Magnetic moments of K2La2V3O10 (I4/mmm)

The starting structure is that of K2La2Ti3O10 (I4/mmm), with Ti replaced by V.

Method
VASP relaxed the atoms and the lattice in PBE+U, with PBE PAW potentials (O, K_sv, V_pv, La), a 520 eV cutoff, Gaussian smearing of 0.05 eV, U = 3.25 eV on V d and 6×6×6 k-points along the computed cell's own vectors. r2SCAN was run once at that geometry, with no U, from the same starting spins. The spins are collinear and spin–orbit coupling is left out, so no moment has an orbital part. An atom's moment is the part within a sphere round it, so the atoms' moments needn't add up to the cell's. In a test, such moments on V to Ni lay typically 0.2 to 0.4 μB from measured ordered moments. In a test, a search of spin orders like the one below ended with antiparallel spins for three in four known antiferromagnets, and with parallel ones for seven in eight ferromagnets.

Computing times, on virtual CPUs of a shared Intel Xeon server
Method | k-points | Work | Runs | Total CPU time
PBE+U (VASP) | 6×6×6 | 1 cell of 17 atoms, relaxed | 4 | 2.3 h
r2SCAN (VASP) | 6×6×6 | 1 cell of 17 atoms, fixed geometry | 1 | 90 min
A total includes any relaxation, mostly from another method's geometry, and further runs for band edges, spin states, other properties or references, whose cells and meshes can differ.

The PBE+U formation energy is against the pure elements, each relaxed by the same method but with no U on V. It includes the fitted corrections of Wang et al. (2021) that the Materials Project uses: −0.687 eV for each O and −1.700 eV for each V. In a test on known compounds, such values lay typically 0.05 eV per atom from measured enthalpies, and over 0.18 in one case of ten. It doesn't show whether the crystal is stable against other compounds.

Structure
The crystal is tetragonal (I4/mmm). Its 17-atom cell in JSON:
{"lattice_angstrom": [[0.0, -3.9591, 0.0], [-3.9591, 0.0, 0.0], [1.9795, -1.9795, -14.4552]], "species": ["O", "O", "O", "O", "O", "O", "O", "O", "O", "O", "K", "K", "V", "V", "V", "La", "La"], "fractional": [[0.8016, 0.1984, 0.3967], [0.1984, 0.8016, 0.6033], [0.3745, 0.1255, 0.2509], [0.8745, 0.6255, 0.2509], [0.6255, 0.8745, 0.7491], [0.1255, 0.3745, 0.7491], [0.9357, 0.0643, 0.1286], [0.0, 0.5, 0.0], [0.5, 0.0, 0.0], [0.0643, 0.9357, 0.8714], [0.2959, 0.7041, 0.4082], [0.7041, 0.2959, 0.5918], [0.1385, 0.8615, 0.723], [0.8615, 0.1385, 0.277], [0.0, 0.0, 0.0], [0.4299, 0.5701, 0.1402], [0.5701, 0.4299, 0.8598]]}

Spin moments in μB, in the same order of atoms:
PBE+U: −0.07 −0.07 0.01 0.01 0.01 0.01 −0.04 0.02 0.02 −0.04 0.00 0.00 1.01 1.01 0.98 0.01 0.01
r2SCAN: −0.09 −0.09 0.02 0.02 0.02 0.02 −0.04 0.03 0.03 −0.04 0.00 0.00 0.98 0.98 0.97 0.01 0.01

Results
Property | Method and value
Net spin moment of the 17-atom cell | PBE+U gives 3.00 μB, r2SCAN gives 3.00 μB
Formation energy | PBE+U gives −2.905 eV/atom
Volume | PBE+U gives 13.33 Å³ per atom

In PBE+U the state given has parallel spins, and a gap at the computed k-points. Its spins started with sizes of 3 μB on V. The crystal was first relaxed from a start with parallel spins, and two other patterns of signs were then tried at that geometry. The first state is the one given. The nearest other had antiparallel spins that don't cancel, with a net moment of 1.00 μB for this cell, and lay within 1 meV per atom of V of it, above or below. So small a difference leaves the true order open. The relaxation kept the symmetry of the atoms and their starting spins. Any distortions of under 0.02 Å were then averaged out.